Relaxed structures: Sn

Films of Sn with (110) faces were cut to different thicknesses. Each has the bulk's composition, and bare surfaces. The in-plane lattice was held at the bulk's, and all atoms relaxed.

The (110) surface of Sn (I41/amd), 6.3 Å film, relaxed in PBE (VASP):
3
Lattice="3.2284 0 0 -1.6142 4.1944 0 0 0 17.1826" pbc="T T F"
Sn 1.614 0 6.554
Sn 0.807 2.097 8.591
Sn 0 0 10.629

The (110) surface of Sn (I41/amd), 8.4 Å film, relaxed in PBE (VASP):
4
Lattice="3.2284 0 0 -1.6142 4.1944 0 0 0 19.2739" pbc="T T F"
Sn 1.614 0 6.476
Sn 0.807 2.097 8.483
Sn 0 0 10.791
Sn -0.807 2.097 12.798

The (110) surface of Sn (I41/amd), 10.5 Å film, relaxed in PBE (VASP):
5
Lattice="3.2284 0 0 -1.6142 4.1944 0 0 0 21.3652" pbc="T T F"
Sn 1.614 0 6.566
Sn 0.807 2.097 8.538
Sn 0 0 10.683
Sn -0.807 2.097 12.827
Sn 1.614 0 14.8
